Relaxed structures: ZrSeTe

A second layer was laid on a sheet of ZrSeTe, in different stackings. The atoms and the in-plane lattice relaxed, and the threefold axis kept the layers from sliding.

A sheet of ZrSeTe, two layers, parallel, Se over Te, relaxed in PBE+D3(BJ) (VASP):
6
Lattice="3.8204 0 0 -1.9102 3.3086 0 0 0 23.5109" pbc="T T F"
Se 0 0 6.541
Zr 0 2.206 8.052
Te 1.91 1.103 9.952
Se 1.91 1.103 13.558
Zr 0 0 15.062
Te 0 2.206 16.971

A sheet of ZrSeTe, two layers, turned 180°, Se over Zr, relaxed in PBE+D3(BJ) (VASP):
6
Lattice="3.8155 0 0 -1.9078 3.3043 0 0 0 22.8109" pbc="T T F"
Se 0 0 6.466
Zr 0 2.203 7.978
Te 1.908 1.101 9.884
Se 0 2.203 12.924
Zr 0 0 14.437
Te 1.908 1.101 16.346
